Relaxed structures: WMoO6

Sheets with different numbers of (001) layers were taken from layered WMoO6, stacked as in the bulk. Indices refer to the conventional cell of the ordered crystal (Pmc21). Each sheet stands free in vacuum, and its atoms and in-plane lattice relaxed.

A sheet of WMoO6 (Pmc21), 1 layer, relaxed in rev-vdW-DF2 (VASP):
8
Lattice="3.7238 0 0 0 3.824 0 0 0 19.3206" pbc="T T F"
O 1.862 1.047 6.479
Mo 1.862 1.153 8.155
O 1.862 2.914 8.422
O 0 0.929 8.687
O 1.862 0.949 10.605
O 0 2.798 10.874
W 0 0.804 11.144
O 0 0.86 12.85

A sheet of WMoO6 (Pmc21), 2 layers, relaxed in rev-vdW-DF2 (VASP):
16
Lattice="3.7294 0 0 0 3.8314 0 0 0 26.4085" pbc="T T F"
O 1.865 1.053 6.426
Mo 1.865 1.165 8.103
O 1.865 2.925 8.362
O 0 0.937 8.633
O 1.865 0.954 10.538
O 0 2.805 10.807
W 0 0.799 11.072
O 0 0.863 12.779
O 1.865 2.779 13.637
Mo 1.865 2.665 15.316
O 1.865 0.908 15.575
O 0 2.896 15.843
O 1.865 2.877 17.748
O 0 1.026 18.02
W 0 3.029 18.285
O 0 2.969 19.99
